CrPt6P (P4/mmm)

CrPt6P was modelled from CrPt6Sb (P4/mmm) by replacing Sb by P.

Method
The geometry is from PBEsol (GPAW, 550 eV cutoff) under symmetry constraints. Values from the machine-learned potential MACE-MPA-0 and r2SCAN (VASP) follow a separate relaxation.

Computing times, on virtual CPUs of a shared AMD EPYC server
Method | k-points | One run
PBEsol (GPAW) | 10×10×5 | 4 min on 8 CPUs
r2SCAN (VASP) | 10×10×5 | not given
MACE-MPA-0 | n/a | under 1 s on 1 CPU
PBEsol+DMFT (w2dynamics) | 10×10×6 | not given
One run is the wall time to compute the 8-atom cell from scratch, at fixed geometry with those k-points, plus any analysis of its bands, orbitals and charges, which differs between methods. DMFT's k-points and times are for primitive cells, which can have fewer atoms, and one run covers its bands and all the iterations of its loop.

A machine-learned potential finds that this structure, once disturbed, distorts and gains at least 113 meV per atom. The formation energy's elemental references include orthorhombic P. The density of states is a broadened average over interpolated bands, and can be 20% or more from the value at the Fermi level itself. The spins were started parallel, and another order may lie lower.

Structure
data_CrPt6P
_symmetry_space_group_name_H-M 'P4/mmm'
_symmetry_Int_Tables_number 123
_cell_length_a 3.866
_cell_length_b 3.866
_cell_length_c 7.823
_cell_angle_alpha 90
_cell_angle_beta 90
_cell_angle_gamma 90
loop_
_atom_site_label
_atom_site_fract_x
_atom_site_fract_y
_atom_site_fract_z
Cr1 0 0 0
P1 0 0 0.5
Pt1 0.5 0.5 0
Pt2 0.5 0.5 0.5
Pt3 0 0.5 0.2477

Properties
Property | Method and value
Formation energy (eV/atom) | MACE-MPA-0 gives −0.085, r2SCAN gives −0.101
Spin moment per atom (μB) | PBEsol gives 0.48, r2SCAN gives 0.55
Volume per atom (Å³) | PBEsol gives 14.62, MACE-MPA-0 gives 15.12, r2SCAN gives 14.96
Bulk modulus (GPa) | MACE-MPA-0 gives 215
Density of states at E_F (states/eV per atom) | PBEsol gives 1.15, r2SCAN gives 0.94

It has no band gap in PBEsol, and the states at the Fermi level are mainly Pt d and Cr d. The hybrid HSE06 in the program VASP has no result, as it failed a test of convergence. Dynamical mean-field theory (PBEsol+DMFT in w2dynamics; U = 4.5 eV and J = 0.7 eV on Cr d; a static U of 2 eV on P p) describes the paramagnet at 600 K. Such results depend on U and J, and some true Mott insulators stay metals. The paramagnet is a metal whose carriers scatter off the localised d electrons of Cr, so no mass enhancement is given. It has unscreened d moments of up to 3.9 μB.

Stability
At 0 K, MACE-MPA-0 finds it unstable, with imaginary vibration at the zone centre (down to 205i cm⁻¹).